CsMnPtF5 (Imma)

The starting structure is that of CsPdNiF5 (Imma), with Ni replaced by Mn, and Pd replaced by Pt.

Method
VASP relaxed the atoms and the lattice in PBE+U, with PBE PAW potentials (F, Mn_pv, Cs_sv, Pt), a 520 eV cutoff, Gaussian smearing of 0.05 eV, U = 3.9 eV on Mn d and 4×4×4 k-points along the computed cell's own vectors. r2SCAN was run once at that geometry, with no U, from the same starting spins. The spins are collinear and spin–orbit coupling is left out, so no moment has an orbital part. An atom's moment is the part within a sphere round it, so the atoms' moments needn't add up to the cell's. In a test, such moments on V to Ni lay typically 0.2 to 0.4 μB from measured ordered moments. In a test, a search of spin orders like the one below ended with antiparallel spins for three in four known antiferromagnets, and with parallel ones for seven in eight ferromagnets.

Computing times, on virtual CPUs of a shared server
Method | k-points | Work | Runs | Total CPU time
PBE+U (VASP) | 4×4×4 | 1 cell of 16 atoms, relaxed | 6 | 2.2 h
r2SCAN (VASP) | 4×4×4 | 1 cell of 16 atoms, fixed geometry | 1 | 60 min
A total includes any relaxation, mostly from another method's geometry, and further runs for band edges, spin states, other properties or references, whose cells and meshes can differ.

The PBE+U formation energy is against the pure elements, each relaxed by the same method but with no U on Mn. It includes the fitted corrections of Wang et al. (2021) that the Materials Project uses: −0.462 eV for each F and −1.668 eV for each Mn. In a test on known compounds, such values lay typically 0.05 eV per atom from measured enthalpies, and over 0.18 in one case of ten. It doesn't show whether the crystal is stable against other compounds.

Structure
The crystal is orthorhombic (Imma). Its 16-atom cell in fractional coordinates:
a, b, c = 7.527, 7.527, 7.527 Å; α, β, γ = 125.53°, 117.6°, 87.46°
F 0.9471 0.6409 0.8279
F 0.0529 0.8808 0.6939
F 0.687 0.3591 0.8061
F 0.313 0.1192 0.6721
F 0.0529 0.3591 0.1721
F 0.9471 0.1192 0.3061
F 0.3254 0.0754 0.25
F 0.6746 0.9246 0.75
F 0.687 0.8808 0.3279
F 0.313 0.6409 0.1939
Mn 0.5 0 0.5
Mn 0 0 0
Cs 0.3621 0.6121 0.75
Cs 0.6379 0.3879 0.25
Pt 0 0 0.5
Pt 0 0.5 0

Spin moments in μB, in the same order of atoms:
PBE+U: −0.02 −0.02 0.02 0.02 −0.02 −0.02 0.00 0.00 0.02 0.02 4.66 −4.66 0.00 0.00 0.00 0.00
r2SCAN: −0.02 −0.02 0.02 0.02 −0.02 −0.02 0.00 0.00 0.02 0.02 4.60 −4.60 0.00 0.00 0.00 0.00

Results
Property | Method and value
Net spin moment of the 16-atom cell | PBE+U gives 0.00 μB, r2SCAN gives 0.00 μB
Formation energy | PBE+U gives −2.418 eV/atom
Volume | PBE+U gives 18.27 Å³ per atom

In PBE+U the state given has antiparallel spins that cancel, and a gap at the computed k-points. Its spins started with sizes of 5 μB on Mn. The crystal was first relaxed from a start with parallel spins, and one other pattern of signs was then tried at that geometry. That lay 4 meV per atom of Mn below the first state, so it was relaxed in its turn and is the one given. The first had parallel spins, with a net moment of 10.00 μB for this cell. So small a difference leaves the true order open. The relaxation kept the symmetry of the atoms and their starting spins. Any distortions of under 0.02 Å were then averaged out.